Crystal record: HfNbNO3 (P21)

HfNbNO3 was modelled from ZrNbNO3 (P21; itself made from HfTaNO3 by substitution) by replacing Zr by Hf.

VASP relaxed the cell in PBEsol, with PBE PAW potentials (N, O, Nb_sv, Hf_pv), a 520 eV cutoff, Gaussian smearing of 0.02 eV. That geometry also served for G0W0@PBEsol (VASP). A copy was also relaxed with the machine-learned potential MACE-MPA-0.

Computing times, on virtual CPUs of a shared Intel Xeon server
Method | k-points | One run
PBEsol (VASP) | 5×5×5 | 2.8 min on 1 CPU
SCAN (VASP) | 5×5×5 | 4.5 min on 2 CPUs
HSE06 (VASP) | 3×3×3 | 6 min on 8 CPUs
G0W0@PBEsol (VASP) | 2×2×2 | 13 min on 16 CPUs
MACE-MPA-0 | n/a | under 1 s on 1 CPU
One run is the wall time to compute the 12-atom cell from scratch, at fixed geometry with those k-points, plus any analysis of its bands, orbitals and charges, which differs between methods.

The G0W0@PBEsol k-mesh misses a band edge, which was reached by a step of 0.10 eV along the PBEsol bands.

The crystal is monoclinic (P21). Its primitive cell in extended XYZ format, in Å:
12
Lattice="5.0207 0 -0.0064 0 5.0689 0 -0.8505 0 5.1828" pbc="T T T"
N 2.064 1.341 1.082
N 2.107 3.876 4.095
O 3.961 1.552 4.643
O 0.209 4.086 0.533
O -0.155 3.358 3.139
O 4.325 0.824 2.038
O 2.557 3.818 1.418
O 1.613 1.284 3.759
Hf 3.151 2.328 2.773
Hf 1.019 4.862 2.403
Nb 3.538 0.28 0.174
Nb 0.632 2.814 5.002

Hf has 2 N at 2.24 to 2.29 and 5 O at 2.03 to 2.18 Å; Nb has 2 N at 2.02 to 2.03 and 5 O at 1.94 to 2.20 Å.

Property | Method and value
Band gap (eV) | PBEsol gives 2.55, G0W0@PBEsol gives 3.69
Formation energy (eV/atom) | PBEsol gives −2.749, MACE-MPA-0 gives −2.679
Volume per atom (Å³) | PBEsol gives 10.99, MACE-MPA-0 gives 11.60
Mean static permittivity | PBEsol gives 22.7
Bulk modulus (GPa) | PBEsol gives 231, MACE-MPA-0 gives 171
Long-wavelength refractive index | PBEsol gives 2.67

In PBEsol the valence edge is mainly N p and O p; the conduction edge is mainly Nb d.

At 0 K, PBEsol finds no imaginary vibration at the zone centre.